Relaxed structures: AlBN2

Biaxial strain was applied to AlBN2 in the (100) plane. Positive strain is tensile. Indices refer to the conventional cell of the ordered crystal (Cm). The atoms and the rest of the lattice relaxed, so that the only stress is the imposed one.

AlBN2 (Cm), -0.5% biaxial strain in the (100) plane, relaxed in r2SCAN+rVV10 (VASP):
{"group": "Cm", "cell": {"a": 5.639, "b": 2.697, "c": 4.789, "beta": 102.88}, "sites": [["Al", "2a", 0.4203, 0, 0.4701], ["B", "2a", 0.0162, 0, 0.0065], ["N", "2a", 0.0787, 0, 0.3265], ["N", "2a", 0.4874, 0, 0.8644]]}

AlBN2 (Cm), -0.5% biaxial strain in the (100) plane, relaxed in rev-vdW-DF2 (Quantum ESPRESSO):
{"group": "Cm", "cell": {"a": 5.679, "b": 2.709, "c": 4.826, "beta": 103.09}, "sites": [["Al", "2a", 0.4203, 0, 0.4705], ["B", "2a", 0.0161, 0, 0.0065], ["N", "2a", 0.0781, 0, 0.3254], ["N", "2a", 0.4882, 0, 0.8652]]}

AlBN2 (Cm), -0.5% biaxial strain in the (100) plane, relaxed in LDA (SIESTA):
{"group": "Cm", "cell": {"a": 5.575, "b": 2.693, "c": 4.782, "beta": 102.87}, "sites": [["Al", "2a", 0.4202, 0, 0.4708], ["B", "2a", 0.0161, 0, 0.0059], ["N", "2a", 0.0778, 0, 0.3263], ["N", "2a", 0.4885, 0, 0.8645]]}

AlBN2 (Cm), +0.5% biaxial strain in the (100) plane, relaxed in r2SCAN+rVV10 (VASP):
{"group": "Cm", "cell": {"a": 5.628, "b": 2.724, "c": 4.837, "beta": 104.24}, "sites": [["Al", "2a", 0.4222, 0, 0.4706], ["B", "2a", 0.0144, 0, 0.0063], ["N", "2a", 0.0754, 0, 0.3258], ["N", "2a", 0.4907, 0, 0.8648]]}

AlBN2 (Cm), +0.5% biaxial strain in the (100) plane, relaxed in rev-vdW-DF2 (Quantum ESPRESSO):
{"group": "Cm", "cell": {"a": 5.668, "b": 2.736, "c": 4.875, "beta": 104.49}, "sites": [["Al", "2a", 0.4223, 0, 0.471], ["B", "2a", 0.0141, 0, 0.0063], ["N", "2a", 0.0748, 0, 0.3246], ["N", "2a", 0.4915, 0, 0.8656]]}

AlBN2 (Cm), +0.5% biaxial strain in the (100) plane, relaxed in LDA (SIESTA):
{"group": "Cm", "cell": {"a": 5.563, "b": 2.72, "c": 4.83, "beta": 104.49}, "sites": [["Al", "2a", 0.4224, 0, 0.4713], ["B", "2a", 0.0134, 0, 0.0056], ["N", "2a", 0.0742, 0, 0.3256], ["N", "2a", 0.4927, 0, 0.8651]]}

AlBN2 (Cm), +1% biaxial strain in the (100) plane, relaxed in r2SCAN+rVV10 (VASP):
{"group": "Cm", "cell": {"a": 5.622, "b": 2.737, "c": 4.861, "beta": 104.85}, "sites": [["Al", "2a", 0.4231, 0, 0.4709], ["B", "2a", 0.0135, 0, 0.0062], ["N", "2a", 0.0739, 0, 0.3254], ["N", "2a", 0.4922, 0, 0.8651]]}

AlBN2 (Cm), +1% biaxial strain in the (100) plane, relaxed in rev-vdW-DF2 (Quantum ESPRESSO):
{"group": "Cm", "cell": {"a": 5.661, "b": 2.75, "c": 4.899, "beta": 105.13}, "sites": [["Al", "2a", 0.4234, 0, 0.4713], ["B", "2a", 0.0131, 0, 0.0062], ["N", "2a", 0.0734, 0, 0.3242], ["N", "2a", 0.4929, 0, 0.8659]]}

AlBN2 (Cm), +1% biaxial strain in the (100) plane, relaxed in LDA (SIESTA):
{"group": "Cm", "cell": {"a": 5.555, "b": 2.733, "c": 4.854, "beta": 105.23}, "sites": [["Al", "2a", 0.4236, 0, 0.4716], ["B", "2a", 0.0121, 0, 0.0054], ["N", "2a", 0.0725, 0, 0.3251], ["N", "2a", 0.4945, 0, 0.8655]]}

AlBN2 (Cm), +1% biaxial strain in the (100) plane, other dimensions held, relaxed in r2SCAN+rVV10 (VASP):
{"group": "Cm", "cell": {"a": 5.637, "b": 2.737, "c": 4.861, "beta": 103.71}, "sites": [["Al", "2a", 0.4222, 0, 0.471], ["B", "2a", 0.0148, 0, 0.0065], ["N", "2a", 0.0755, 0, 0.3251], ["N", "2a", 0.4901, 0, 0.865]]}

AlBN2 (Cm), +1% biaxial strain in the (100) plane, other dimensions held, relaxed in rev-vdW-DF2 (Quantum ESPRESSO):
{"group": "Cm", "cell": {"a": 5.677, "b": 2.75, "c": 4.899, "beta": 103.94}, "sites": [["Al", "2a", 0.4223, 0, 0.4714], ["B", "2a", 0.0146, 0, 0.0065], ["N", "2a", 0.075, 0, 0.3239], ["N", "2a", 0.4908, 0, 0.8658]]}

AlBN2 (Cm), +1% biaxial strain in the (100) plane, other dimensions held, relaxed in LDA (SIESTA):
{"group": "Cm", "cell": {"a": 5.573, "b": 2.733, "c": 4.854, "beta": 103.82}, "sites": [["Al", "2a", 0.4223, 0, 0.4716], ["B", "2a", 0.0142, 0, 0.0058], ["N", "2a", 0.0746, 0, 0.3248], ["N", "2a", 0.4916, 0, 0.8653]]}
